Relaxed structures: Ti2RuFe2IrGa2

In Ti2RuFe2IrGa2, a fraction x of the Ga atoms was replaced by Zn. Every composition used one cell of 16 atoms with 4 of these sites, and the atoms and the lattice relaxed.

Ti2RuFe2IrGa2 (P-4m2), spin-polarized, relaxed in PBEsol (VASP):
{"group": "P-4m2", "cell": {"a": 4.184, "c": 5.915}, "sites": [["Fe", "1a", 0, 0, 0], ["Fe", "1c", 0.5, 0.5, 0.5], ["Ga", "2g", 0, 0.5, 0.2469], ["Ir", "1d", 0, 0, 0.5], ["Ru", "1b", 0.5, 0.5, 0], ["Ti", "2g", 0, 0.5, 0.7543]]}

Ti2RuFe2IrZn2 (P-4m2), spin-polarized, relaxed in PBEsol (VASP):
{"group": "P-4m2", "cell": {"a": 4.192, "c": 5.928}, "sites": [["Fe", "1a", 0, 0, 0], ["Fe", "1c", 0.5, 0.5, 0.5], ["Ir", "1d", 0, 0, 0.5], ["Ru", "1b", 0.5, 0.5, 0], ["Ti", "2g", 0, 0.5, 0.755], ["Zn", "2g", 0, 0.5, 0.2478]]}
